Relaxed structures: WMoSe4

In WMoSe4, every W atom was replaced by Ti, Nb or Re. Each began in the structure of WMoSe4, and the atoms and the lattice relaxed within its symmetry.

WMoSe4 (Cmm2), relaxed in r2SCAN+rVV10 (VASP):
{"group": "Cmm2", "cell": {"a": 3.316, "b": 13.337, "c": 5.72}, "sites": [["Mo", "2b", 0, 0.5, 0.5024], ["Se", "4e", 0, 0.1248, 0.6678], ["Se", "4e", 0, 0.3755, 0.1675], ["W", "2a", 0, 0, 0.0001]]}

WMoSe4 (Cmm2), relaxed in rev-vdW-DF2 (VASP):
{"group": "Cmm2", "cell": {"a": 3.313, "b": 13.262, "c": 5.712}, "sites": [["Mo", "2b", 0, 0.5, 0.5022], ["Se", "4e", 0, 0.1268, 0.6675], ["Se", "4e", 0, 0.3734, 0.1678], ["W", "2a", 0, 0, 0.0003]]}

WMoSe4 (Cmm2), relaxed in SCAN+rVV10 (VASP):
{"group": "Cmm2", "cell": {"a": 3.299, "b": 13.402, "c": 5.694}, "sites": [["Mo", "2b", 0, 0.5, 0.5019], ["Se", "4e", 0, 0.1239, 0.6681], ["Se", "4e", 0, 0.3763, 0.1673], ["W", "2a", 0, 0, 0.0004]]}

TiMoSe4 (Cmm2), relaxed in rev-vdW-DF2 (VASP):
{"group": "Cmm2", "cell": {"a": 3.374, "b": 12.718, "c": 5.894}, "sites": [["Mo", "2b", 0, 0.5, 0.5008], ["Se", "4e", 0, 0.1286, 0.6653], ["Se", "4e", 0, 0.3702, 0.1677], ["Ti", "2a", 0, 0, 0.0064]]}

TiMoSe4 (Cmm2), relaxed in SCAN+rVV10 (VASP):
{"group": "Cmm2", "cell": {"a": 3.376, "b": 12.964, "c": 5.882}, "sites": [["Mo", "2b", 0, 0.5, 0.4923], ["Se", "4e", 0, 0.1233, 0.6642], ["Se", "4e", 0, 0.3716, 0.1667], ["Ti", "2a", 0, 0, 0.0191]]}

NbMoSe4 (Cmm2), relaxed in rev-vdW-DF2 (VASP):
{"group": "Cmm2", "cell": {"a": 3.397, "b": 12.768, "c": 5.847}, "sites": [["Mo", "2b", 0, 0.5, 0.4982], ["Nb", "2a", 0, 0, 0.0055], ["Se", "4e", 0, 0.1294, 0.6635], ["Se", "4e", 0, 0.3677, 0.1712]]}

NbMoSe4 (Cmm2), relaxed in SCAN+rVV10 (VASP):
{"group": "Cmm2", "cell": {"a": 3.396, "b": 12.979, "c": 5.848}, "sites": [["Mo", "2b", 0, 0.5, 0.4954], ["Nb", "2a", 0, 0, 0.0083], ["Se", "4e", 0, 0.1252, 0.6635], ["Se", "4e", 0, 0.3707, 0.1712]]}

ReMoSe4 (Cmm2), relaxed in rev-vdW-DF2 (VASP):
{"group": "Cmm2", "cell": {"a": 3.261, "b": 13.316, "c": 5.709}, "sites": [["Mo", "2b", 0, 0.5, 0.5259], ["Re", "2a", 0, 0, 0.9753], ["Se", "4e", 0, 0.1334, 0.6665], ["Se", "4e", 0, 0.3792, 0.1695]]}

ReMoSe4 (Cmm2), relaxed in SCAN+rVV10 (VASP):
{"group": "Cmm2", "cell": {"a": 3.243, "b": 13.455, "c": 5.708}, "sites": [["Mo", "2b", 0, 0.5, 0.5281], ["Re", "2a", 0, 0, 0.9726], ["Se", "4e", 0, 0.1306, 0.6675], ["Se", "4e", 0, 0.3833, 0.1687]]}

TiMoSe4 (Cmm2), held on the lattice of WMoSe4, relaxed in r2SCAN+rVV10 (VASP):
{"group": "Cmm2", "cell": {"a": 3.316, "b": 13.353, "c": 5.721}, "sites": [["Mo", "2b", 0, 0.5, 0.5048], ["Se", "4e", 0, 0.1225, 0.3348], ["Se", "4e", 0, 0.3733, 0.8345], ["Ti", "2a", 0, 0, 0.9836]]}

TiMoSe4 (Cmm2), held on the lattice of WMoSe4, relaxed in rev-vdW-DF2 (VASP):
{"group": "Cmm2", "cell": {"a": 3.313, "b": 13.262, "c": 5.712}, "sites": [["Mo", "2b", 0, 0.5, 0.498], ["Se", "4e", 0, 0.1251, 0.6658], ["Se", "4e", 0, 0.3717, 0.1656], ["Ti", "2a", 0, 0, 0.0123]]}

TiMoSe4 (Cmm2), held on the lattice of WMoSe4, relaxed in SCAN+rVV10 (VASP):
{"group": "Cmm2", "cell": {"a": 3.299, "b": 13.413, "c": 5.695}, "sites": [["Mo", "2b", 0, 0.5, 0.4925], ["Se", "4e", 0, 0.1214, 0.6654], ["Se", "4e", 0, 0.3732, 0.1654], ["Ti", "2a", 0, 0, 0.0189]]}
